Relaxed structures: TaNbC2

Biaxial strain was applied to TaNbC2 in the (10-10) plane. Positive strain is tensile. The atoms and the rest of the lattice relaxed, so that the only stress is the imposed one.

TaNbC2 (P-6), -1% biaxial strain in the (10-10) plane, relaxed in PBEsol (VASP):
{"group": "Pm", "cell": {"a": 5.194, "b": 5.946, "c": 5.288, "beta": 119.41}, "sites": [["C", "2c", 0.4034, 0.2522, 0.4061], ["C", "2c", 0.5935, 0.253, 0], ["C", "2c", 0.9973, 0.2522, 0.5939], ["Nb", "1a", 0.3344, 0, 0.6683], ["Nb", "1a", 0.6661, 0, 0.3316], ["Nb", "1b", 0.6665, 0.5, 0.3324], ["Ta", "1b", 0.3343, 0.5, 0.6679], ["Ta", "2c", 0.0051, 0.2361, 0]]}

TaNbC2 (P-6), -2% biaxial strain in the (10-10) plane, relaxed in PBEsol (VASP):
{"group": "Pm", "cell": {"a": 5.141, "b": 5.886, "c": 5.344, "beta": 118.67}, "sites": [["C", "2c", 0.0088, 0.2502, 0.4063], ["C", "2c", 0.4007, 0.2503, 0.0003], ["C", "2c", 0.6019, 0.2502, 0.5935], ["Nb", "1a", 0.3367, 0, 0.6708], ["Nb", "1a", 0.666, 0, 0.329], ["Nb", "1b", 0.6666, 0.5, 0.3297], ["Ta", "1b", 0.3368, 0.5, 0.6715], ["Ta", "2c", 0.9856, 0.249, 0.9994]]}

TaNbC2 (P-6), -3% biaxial strain in the (10-10) plane, relaxed in PBEsol (VASP):
{"group": "Pm", "cell": {"a": 5.089, "b": 5.826, "c": 5.387, "beta": 118.11}, "sites": [["C", "2c", 0.0125, 0.2501, 0.4058], ["C", "2c", 0.3975, 0.2502, 0.0003], ["C", "2c", 0.6061, 0.2501, 0.594], ["Nb", "1a", 0.338, 0, 0.6728], ["Nb", "1a", 0.6652, 0, 0.3269], ["Nb", "1b", 0.666, 0.5, 0.3278], ["Ta", "1b", 0.3383, 0.5, 0.6737], ["Ta", "2c", 0.9802, 0.2495, 0.9993]]}

TaNbC2 (P-6), -3% biaxial strain in the (10-10) plane, other dimensions held, relaxed in PBEsol (VASP):
{"group": "Pm", "cell": {"a": 5.089, "b": 5.826, "c": 5.207, "beta": 119.25}, "sites": [["C", "2c", 0.4051, 0.2499, 0.4088], ["C", "2c", 0.591, 0.2499, 0.0002], ["C", "2c", 0.9959, 0.2499, 0.5909], ["Nb", "1a", 0.3345, 0, 0.6688], ["Nb", "1a", 0.6658, 0, 0.3311], ["Nb", "1b", 0.6657, 0.5, 0.3313], ["Ta", "1b", 0.3349, 0.5, 0.6692], ["Ta", "2c", 0.0075, 0.2495, 0.9999]]}
